Relaxed structures: Ni5GeAs

One point defect at a time was put into Ni5GeAs: Ni vacancy (10-fold site); Ge vacancy; As interstitial. The perfect cell has 28 atoms. Its lattice was held, and the atoms relaxed.

A neutral Ni vacancy (10-fold site) in Ni5GeAs (P4/mmm), 28-atom cell, relaxed in r2SCAN:
27
Lattice="0 7.2609 0 -7.2609 0 0 -3.6304 -3.6304 6.3296" pbc="T T T"
Ni -3.63 -0.001 0.002
Ni -7.261 0.077 0.037
Ge -5.457 1.815 0.004
Ge -1.804 1.815 0.004
Ni -7.261 3.553 0.037
Ni -3.63 3.632 0.002
Ge -5.444 5.446 0.016
Ge -1.816 5.446 0.016
Ni -5.442 0.003 1.698
Ni -1.818 0.003 1.698
Ni -3.63 1.815 1.678
Ni -5.442 3.628 1.698
Ni -1.818 3.628 1.698
Ni -7.261 5.446 1.692
Ni -3.63 5.446 1.716
As -7.261 0.053 3.12
As -7.261 3.577 3.12
As -3.63 0.017 3.168
As -3.63 3.613 3.168
Ni -7.261 -1.815 4.588
Ni -3.63 -1.815 4.606
Ni -9.071 0.005 4.625
Ni -5.451 0.005 4.625
Ni -7.261 1.815 4.644
Ni -9.071 3.625 4.625
Ni -5.451 3.625 4.625
Ni -3.63 1.815 4.681

A neutral Ni vacancy (10-fold site) in Ni5GeAs (P4/mmm), 28-atom cell, relaxed in PBEsol:
27
Lattice="0 7.2318 0 -7.2318 0 0 -3.6159 -3.6159 6.3185" pbc="T T T"
Ni -3.616 0.014 0
Ni -7.232 0.074 0.039
Ge -5.43 1.808 0.005
Ge -1.802 1.808 0.005
Ni -7.232 3.542 0.039
Ni -3.616 3.602 0
Ge -5.43 5.424 0.018
Ge -1.801 5.424 0.018
Ni -5.417 -0.002 1.702
Ni -1.814 -0.002 1.702
Ni -3.616 1.808 1.694
Ni -5.417 3.618 1.702
Ni -1.814 3.618 1.702
Ni -7.232 5.424 1.715
Ni -3.616 5.424 1.708
As -7.232 0.081 3.105
As -7.232 3.535 3.105
As -3.616 0.013 3.164
As -3.616 3.603 3.164
Ni -7.232 -1.808 4.548
Ni -3.616 -1.808 4.598
Ni -9.032 0.003 4.608
Ni -5.431 0.003 4.608
Ni -9.032 3.613 4.608
Ni -5.431 3.613 4.608
Ni -7.232 1.808 4.654
Ni -3.616 1.808 4.663

A neutral Ge vacancy in Ni5GeAs (P4/mmm), 28-atom cell, relaxed in r2SCAN:
{"group": "I4/mmm", "cell": {"a": 7.261, "c": 12.659}, "sites": [["As", "8f", 0.25, 0.25, 0.25], ["Ge", "2b", 0, 0, 0.5], ["Ge", "4c", 0, 0.5, 0], ["Ni", "8h", 0.247, 0.247, 0], ["Ni", "16n", 0, 0.2455, 0.1328], ["Ni", "16n", 0, 0.2501, 0.3664]]}

A neutral Ge vacancy in Ni5GeAs (P4/mmm), 28-atom cell, relaxed in PBEsol:
{"group": "I4/mmm", "cell": {"a": 7.232, "c": 12.637}, "sites": [["As", "8f", 0.25, 0.25, 0.25], ["Ge", "2a", 0, 0, 0], ["Ge", "4c", 0, 0.5, 0], ["Ni", "8h", 0.2468, 0.2468, 0.5], ["Ni", "16n", 0, 0.2455, 0.3667], ["Ni", "16n", 0, 0.2502, 0.1342]]}

A neutral As interstitial in Ni5GeAs (P4/mmm), 28-atom cell, relaxed in r2SCAN:
{"group": "I4/mmm", "cell": {"a": 7.261, "c": 12.659}, "sites": [["As", "2b", 0, 0, 0.5], ["As", "8h", 0.2302, 0.2302, 0], ["Ge", "4d", 0, 0.5, 0.25], ["Ge", "4e", 0, 0, 0.2522], ["Ni", "8f", 0.25, 0.25, 0.25], ["Ni", "16n", 0, 0.2475, 0.1234], ["Ni", "16n", 0, 0.2572, 0.3885]]}

A neutral As interstitial in Ni5GeAs (P4/mmm), 28-atom cell, relaxed in PBEsol:
{"group": "I4/mmm", "cell": {"a": 7.232, "c": 12.637}, "sites": [["As", "2b", 0, 0, 0.5], ["As", "8h", 0.2298, 0.2298, 0], ["Ge", "4d", 0, 0.5, 0.25], ["Ge", "4e", 0, 0, 0.2548], ["Ni", "8f", 0.25, 0.25, 0.25], ["Ni", "16n", 0, 0.2459, 0.1238], ["Ni", "16n", 0, 0.2608, 0.389]]}
